Relaxed structures: Sn2GeTe3

In Sn2GeTe3, every Te atom was replaced by S or Se. Each began in the structure of Sn2GeTe3, and the atoms and the lattice relaxed within its symmetry.

Sn2GeSe3 (P-3m1), unstable to distortion according to a learned potential, relaxed in PBE (GPAW):
{"group": "P-3m1", "cell": {"a": 4.181, "c": 10.277}, "sites": [["Ge", "1b", 0, 0, 0.5], ["Se", "1a", 0, 0, 0], ["Se", "2d", "1/3", "2/3", 0.3487], ["Sn", "2d", "1/3", "2/3", 0.8254]]}
